Crystal record: WZr2TiN2 (Amm2)

This crystal was derived from HfZr2TiN2 (Amm2; itself made from Ti2N by substitution) by replacing Hf by W.

We optimised the atoms and lattice with plane-wave r2SCAN in our DFT code, keeping the symmetry. For comparison we relaxed it with PBEsol (our DFT code).

Computing times, on virtual CPUs of a shared AMD EPYC server
Method | k-points | One run
r2SCAN (our DFT code) | 12×7×7 | 78 s on 1 CPU
r2SCAN (VASP) | 12×7×7 | not given
PBEsol (our DFT code) | 12×7×7 | 48 s on 1 CPU
LAK (VASP) | 12×7×7 | not given
MS0 (VASP) | 12×7×7 | not given
HSE06 (our DFT code) | 10×6×6 | 94 s on 4 CPUs
PBEsol+DMFT (w2dynamics) | 14×8×8 | not given
One run is the wall time to compute the 6-atom cell from scratch, at fixed geometry with those k-points, plus any analysis of its bands, orbitals and charges, which differs between methods. DMFT's k-points and times are for primitive cells, which can have fewer atoms, and one run covers its bands and all the iterations of its loop.

The plasma energy is the unscreened one, from the bands' slopes on the Fermi surface, which was sampled on a fine grid of its own, and not on the k-mesh. It is not the plasmon's energy, which is shifted by transitions between bands. Among metals that have been measured, Drude fits to optical data mostly come within 10% of such values for simple and noble metals. They are up to about 40% lower for transition metals and their compounds, and lower still for strongly correlated ones. The mean over directions is a root mean square. Spin-orbit coupling can matter with W: in tests on metals with 5d elements, it lowered the plasma energy by 5% typically and 17% at most. The product ρλ of resistivity and mean free path follows from the Fermi surface alone, which was sampled on a fine grid of its own, and not on the k-mesh. It assumes one mean free path λ for all electrons, and gives neither ρ nor λ by itself. The smaller it is, the less resistivity a thin film's or wire's surfaces add. As a guide to real films it is rough: among metals that have been measured, fits to resistivity against thickness match it for some, and are larger for most, at times tenfold. The mean over directions is a harmonic one. Spin-orbit coupling can matter with W: in tests on W and Pt, it raised ρλ by 10 to 25%.

The crystal is orthorhombic (Amm2). Its primitive cell in fractional coordinates:
a, b, c = 3.14, 5.2, 5.2 Å; α, β, γ = 96.54°, 90°, 90°
N 0.5 0.4949 0.4949
N 0 0.0043 0.0043
Ti 0 0.2996 0.2996
Zr 0.5 0.7873 0.2106
Zr 0.5 0.2106 0.7873
W 0 0.7032 0.7032

Property | r2SCAN | PBEsol
Formation energy (eV/atom) | −1.098 | −1.131
Volume per atom (Å³) | 14.06 | 13.77
Drude plasma energy (mean over directions), in eV | 3.39 | 3.45
Resistivity times mean free path, ρλ (mean over directions), in 10⁻¹⁶ Ω m² | 14.9 | 14.3

It has no band gap in r2SCAN, and the states at the Fermi level are mainly Zr d, Ti d and W d. It has none in HSE06 either. Dynamical mean-field theory (PBEsol+DMFT in w2dynamics; U = 4.6 eV and J = 0.57 eV on Ti d; a static U of 6 eV on N p) describes the paramagnet at 600 K. Such results depend on U and J, and some true Mott insulators stay metals. The paramagnet is a Fermi liquid. It has a mass enhancement of 1.0 and no large unscreened d moment.

At 0 K, PBEsol finds it unstable, with imaginary vibration at the zone centre (down to 43i cm⁻¹).